Relaxed structures: AuIn

The crystal structure of AuIn was changed from Cmmm to CuPt type or CsCl type. The composition was held, and the atoms and the lattice relaxed within each structure's symmetry.

AuIn (P4/mmm), unstable to distortion according to a learned potential, relaxed in PBEsol (VASP):
{"group": "P4/mmm", "cell": {"a": 3.715, "c": 2.898}, "sites": [["Au", "1d", 0.5, 0.5, 0.5], ["In", "1a", 0, 0, 0]]}
